Computed properties of Sc4Ag2InAl (R-3m)

The starting structure is a calculated one from the Alexandria database (agm004799656).

Method
VASP relaxed the cell in r2SCAN, with PBE PAW potentials (Al, Sc_sv, Ag, In_d), a 450 eV cutoff, Gaussian smearing of 0.1 eV. That geometry also served for the hybrid HSE06 (VASP). A copy was also relaxed with PBEsol (VASP) and the machine-learned potential PET-OMat-S.

Computing times, on virtual CPUs of a shared Intel Xeon server
Method | k-points | One run
r2SCAN (VASP) | 8×8×8 | not given
r2SCAN (GPAW) | 8×8×8 | 17 min on 8 CPUs
PBEsol (VASP) | 8×8×8 | not given
r2SCAN+rVV10 (VASP) | 8×8×8 | not given
HSE06 (VASP) | 6×6×6 | not given
HSE12s (VASP) | 6×6×6 | not given
PET-OMat-S | n/a | under 1 s on 1 CPU
One run is the wall time to compute the 8-atom cell from scratch, at fixed geometry with those k-points, plus any analysis of its bands, orbitals and charges, which differs between methods. HSE06 (VASP) takes its exact exchange from every second k-point along each axis.

HSE06 tends to make a metal's bands too wide and its moments too large, so a GGA is often nearer to measurement. The density of states is a broadened average over interpolated bands, and can be 20% or more from the value at the Fermi level itself.

Structure
Trigonal, R-3m (No. 166, hexagonal axes), with a = 4.886 Å, c = 23.993 Å
Al 3b (0, 0, 1/2)
Sc 6c (0, 0, 0.1269), 6c (0, 0, 0.3772)
Ag 6c (0, 0, 0.2476)
In 3a (0, 0, 0)

Properties
Formation energy (eV/atom): r2SCAN gives −0.416, PBEsol gives −0.393, PET-OMat-S gives −0.372
Volume per atom (Å³): r2SCAN gives 20.67, PBEsol gives 20.06, PET-OMat-S gives 20.94
Bulk modulus (GPa): PET-OMat-S gives 75
Density of states at E_F (states/eV per atom): r2SCAN gives 0.66, HSE06 gives 0.43, PBEsol gives 0.86

It has no band gap in r2SCAN, and the states at the Fermi level are mainly Sc d. It has none in HSE06 or HSE12s either.

Stability
At 0 K, PET-OMat-S finds a vibration that is very soft or unstable.